Computed properties of HfV3N4 (Pmm2)

This crystal was modelled from HfNb3N4 (Pmm2; itself made from NbN by substitution) by replacing Nb by V.

r2SCAN: meta-GGA DFT (our DFT code), gave the structure
PBEsol: plane-wave DFT (our DFT code), relaxed for itself

Computing times, on virtual CPUs of a shared AMD EPYC server
Method | k-points | One run
r2SCAN (our DFT code) | 13×7×8 | 71 s on 1 CPU
PBEsol (our DFT code) | 13×7×8 | 46 s on 1 CPU
MS0 (VASP) | 13×7×8 | not given
rSCAN (VASP) | 13×7×8 | not given
HSE06 (our DFT code) | 11×6×7 | 74 s on 4 CPUs
PBEsol+DMFT (w2dynamics) | 12×8×6 | not given
One run is the wall time to compute the 8-atom cell from scratch, at fixed geometry with those k-points, plus any analysis of its bands, orbitals and charges, which differs between methods. DMFT's k-points and times are for primitive cells, which can have fewer atoms, and one run covers its bands and all the iterations of its loop.

The resistivity is only the part that phonons cause in a perfect, ordered crystal, by the Boltzmann equation with harmonic phonons and no thermal expansion. In tests, half of 74 compounds measured 1.1 to 2 times r2SCAN's value, or 1.2 to 2.1 times PBEsol's, in part from their defects. A quarter measured more, carbides often several times as much, and a few about a third less than was computed. Spin-orbit coupling is left out, and can matter with Hf: in tests with Ta, W, Re, Ir and Pt, leaving it out put the resistivity 4 to 36% low. With a mean free path under about 3 nm a real metal's resistivity begins to saturate. That is left out, and may be why PBEsol puts titanium's and vanadium's about 25% high. Vanadium's is 60% high in r2SCAN, which makes its coupling too strong. The mean over directions is the inverse of the mean conductivity, and is near a polycrystal's value.

Property | Method and value
Formation energy (eV/atom) | r2SCAN gives −1.303, PBEsol gives −1.308
Volume per atom (Å³) | r2SCAN gives 9.30, PBEsol gives 9.13
Resistivity from phonons at 300 K (mean over directions), in μΩ cm | r2SCAN gives 86.5, PBEsol gives 57.0
Bulk modulus (GPa) | PBEsol gives 320

It has no band gap in r2SCAN, and the states at the Fermi level are mainly V d. It has none in HSE06 either. Dynamical mean-field theory (PBEsol+DMFT in w2dynamics; U = 5.8 eV and J = 0.64 eV on V d; a static U of 6 eV on N p) describes the paramagnet at 600 K. Such results depend on U and J, and some true Mott insulators stay metals. The paramagnet is a Fermi liquid. It has a mass enhancement of 1.5 and no large unscreened d moment.

At 0 K, r2SCAN finds no imaginary vibration in a supercell of 128 atoms, though the machine-learned potential MACE-MPA-0 finds it unstable, with imaginary vibration in a supercell of 64 atoms (down to 27i cm⁻¹).

Orthorhombic, Pmm2 (No. 25), with a = 2.868 Å, b = 5.250 Å, c = 4.942 Å
N 2h (1/2, 0.241, 0.010), 2g (0, 0.235, 0.492)
V 1c (1/2, 0, 0.331), 1b (0, 1/2, 0.159), 1a (0, 0, 0.840)
Hf 1d (1/2, 1/2, 0.665)